Computed properties of Pd4Al3Ga (R3)

This crystal was derived from Pd4Al3Ge (R3) by replacing Ge by Ga.

VASP relaxed the cell in r2SCAN, with PBE PAW potentials (Al, Ga_d, Pd), a 500 eV cutoff, Gaussian smearing of 0.1 eV. A copy was also relaxed with PBE (VASP) and the machine-learned potential PET-MAD-S 1.6.

Computing times, on virtual CPUs of a shared server
Method | k-points | One run
r2SCAN (VASP) | 7×7×7 | 4.5 min on 1 CPU
PBE (VASP) | 7×7×7 | 2.3 min on 1 CPU
SCAN (VASP) | 7×7×7 | 5.1 min on 1 CPU
PET-MAD-S 1.6 | n/a | under 1 s on 1 CPU
One run is the wall time to compute the 8-atom cell from scratch, at fixed geometry with those k-points, plus any analysis of its bands, orbitals and charges, which differs between methods.

The density of states is a broadened average over interpolated bands, and can be 20% or more from the value at the Fermi level itself.

data_Pd4Al3Ga
_symmetry_space_group_name_H-M 'R3'
_symmetry_Int_Tables_number 146
_cell_length_a 6.893
_cell_length_b 6.893
_cell_length_c 8.439
_cell_angle_alpha 90
_cell_angle_beta 90
_cell_angle_gamma 120
loop_
_atom_site_label
_atom_site_fract_x
_atom_site_fract_y
_atom_site_fract_z
Al1 0.0412 0.2691 0.1152
Ga1 0 0 0.6556
Pd1 0 0 0.3521
Pd2 0.6386 0.0696 0.2157

At 0 K, PET-MAD-S 1.6 finds no imaginary vibration in a supercell of 64 atoms.

Property | r2SCAN | PBE | PET-MAD-S 1.6
Formation energy (eV/atom) | −0.868 | −0.838 | −0.866
Volume per atom (Å³) | 14.47 | 14.86 | 14.49
Bulk modulus (GPa) | n/a | n/a | 140
Density of states at E_F (states/eV per atom) | 0.23 | 0.25 | n/a

It has no band gap in r2SCAN, and the states at the Fermi level are mainly Pd d and Pd p.